Relaxed structures: YCu3O4

One point defect at a time was put into YCu3O4: O vacancy; Cu vacancy; Y vacancy. The perfect cell has 32 atoms. Its lattice was held, and the atoms relaxed.

A neutral O vacancy in YCu3O4 (Pm-3n), 32-atom cell, relaxed in r2SCAN:
{"group": "R32", "cell": {"a": 7.906, "c": 19.366}, "sites": [["Cu", "9d", 0, 0.2541, 0], ["Cu", "9e", 0, 0.2385, 0.5], ["Cu", "18f", 0.0094, 0.7518, 0.2476], ["O", "3a", 0, 0, 0], ["O", "6c", 0, 0, 0.2495], ["O", "9d", 0, 0.5051, 0], ["O", "9e", 0, 0.5108, 0.5], ["O", "18f", 0.0155, 0.5033, 0.2474], ["Y", "6c", 0, 0, 0.1253], ["Y", "6c", 0, 0, 0.369]]}

A neutral O vacancy in YCu3O4 (Pm-3n), 32-atom cell, relaxed in PBEsol:
{"group": "R32", "cell": {"a": 7.867, "c": 19.27}, "sites": [["Cu", "9d", 0, 0.2538, 0], ["Cu", "9e", 0, 0.2372, 0.5], ["Cu", "18f", 0.0091, 0.7519, 0.2476], ["O", "3a", 0, 0, 0], ["O", "6c", 0, 0, 0.2495], ["O", "9d", 0, 0.5044, 0], ["O", "9e", 0, 0.5092, 0.5], ["O", "18f", 0.015, 0.5034, 0.2475], ["Y", "6c", 0, 0, 0.1254], ["Y", "6c", 0, 0, 0.3691]]}

A neutral Cu vacancy in YCu3O4 (Pm-3n), 32-atom cell, relaxed in r2SCAN:
{"group": "I-42m", "cell": {"a": 7.906, "c": 11.181}, "sites": [["Cu", "2a", 0, 0, 0], ["Cu", "4e", 0, 0, 0.2433], ["Cu", "16j", 0.1203, 0.3728, 0.1265], ["O", "8f", 0, 0.2422, 0], ["O", "8g", 0, 0.2726, 0.5], ["O", "16j", 0.0016, 0.2487, 0.7496], ["Y", "8i", 0.2367, 0.2367, 0.3837]]}

A neutral Cu vacancy in YCu3O4 (Pm-3n), 32-atom cell, relaxed in PBEsol:
{"group": "I-42m", "cell": {"a": 7.867, "c": 11.126}, "sites": [["Cu", "2a", 0, 0, 0], ["Cu", "4e", 0, 0, 0.2421], ["Cu", "16j", 0.1204, 0.3733, 0.1263], ["O", "8f", 0, 0.243, 0], ["O", "8g", 0, 0.2707, 0.5], ["O", "16j", 0.0015, 0.2487, 0.7499], ["Y", "8i", 0.2371, 0.2371, 0.3835]]}

A neutral Y vacancy in YCu3O4 (Pm-3n), 32-atom cell, relaxed in r2SCAN:
{"group": "Fm-3", "cell": {"a": 11.181}, "sites": [["Cu", "48h", 0, 0.1217, 0.2451], ["O", "32f", 0.1233, 0.1233, 0.3767], ["O", "32f", 0.1311, 0.1311, 0.1311], ["Y", "4b", 0, 0, 0.5], ["Y", "8c", 0.25, 0.25, 0.25]]}

A neutral Y vacancy in YCu3O4 (Pm-3n), 32-atom cell, relaxed in PBEsol:
{"group": "Fm-3", "cell": {"a": 11.126}, "sites": [["Cu", "48h", 0, 0.122, 0.2452], ["O", "32f", 0.1233, 0.1233, 0.3767], ["O", "32f", 0.131, 0.131, 0.131], ["Y", "4b", 0, 0, 0.5], ["Y", "8c", 0.25, 0.25, 0.25]]}
